Magnetic moments of ErMn2Ga2Al8 (Cmcm)

The starting structure is that of TmFe2Al10 (Cmcm), with Tm replaced by Er, Fe replaced by Mn, and the Al on one of its sites replaced by Ga.

Method
VASP relaxed the atoms and the lattice in PBE, with PBE PAW potentials (Al, Mn_pv, Ga_d, Er_3), a 520 eV cutoff, Gaussian smearing of 0.1 eV and 4×4×3 k-points along the computed cell's own vectors. The spins are collinear and spin–orbit coupling is left out, so no moment has an orbital part. An atom's moment is the part within a sphere round it, so the atoms' moments needn't add up to the cell's. In a test, such moments on V to Ni lay typically 0.2 to 0.4 μB from measured ordered moments. In a test, a search of spin orders like the one below ended with antiparallel spins for three in four known antiferromagnets, and with parallel ones for seven in eight ferromagnets.

Computing times, on virtual CPUs of a shared Intel Xeon server
Method | k-points | Work | Runs | Total CPU time
PBE (VASP) | 4×4×3 | 1 cell of 26 atoms, relaxed | 4 | 3.9 h
A total includes any relaxation, mostly from another method's geometry, and further runs for band edges, spin states, other properties or references, whose cells and meshes can differ.

The 4f electrons of Er are frozen in the core, as in Er³⁺, so no computed moment includes theirs. By Hund's rules the free ion has 9 μB, from spin and orbit together, and a crystal's field can lower that. The PBE formation energy is against the pure elements, each relaxed by the same method, and has no fitted corrections. In a test on known compounds, such values lay typically 0.05 eV per atom from measured enthalpies, and over 0.18 in one case of ten. It doesn't show whether the crystal is stable against other compounds.

Structure
The crystal is orthorhombic, Cmcm (No. 63), with a = 9.003 Å, b = 10.145 Å, c = 9.065 Å. These and the sites are of the conventional cell, and the computed one has 26 atoms.

Element | Site | Position | Spin moment in PBE, without the 4f electrons of Er (μB)
Al | 8e | 0.2257, 0, 0 | −0.01
Al | 8f | 0, 0.1562, 0.0974 | −0.01
Al | 8g | 0.2743, 0.1364, 1/4 | −0.01
Al | 8g | 0.1560, 0.3684, 1/4 | −0.01
Mn | 8d | 1/4, 1/4, 0 | 1.01
Ga | 8f | 0, 0.6253, 0.0438 | −0.01
Er | 4c | 0, 0.1290, 3/4 | −0.06

Results
Property | Method and value
Net spin moment of the 26-atom cell, without the 4f electrons of Er | PBE gives 3.62 μB
Formation energy | PBE gives −0.273 eV/atom
Volume | PBE gives 15.92 Å³ per atom

In PBE the state given has parallel spins, and no gap or one of under 0.1 eV. Its spins started with sizes of 4 μB on Mn. The crystal was first relaxed from a start with parallel spins, and two other patterns of signs were then tried at that geometry. The first state is the one given. The nearest other had antiparallel spins that cancel, and lay 15 meV per atom of Mn above it. An order that wasn't tried may lie lower. The relaxation kept the symmetry of the atoms and their starting spins. Any distortions of under 0.02 Å were then averaged out.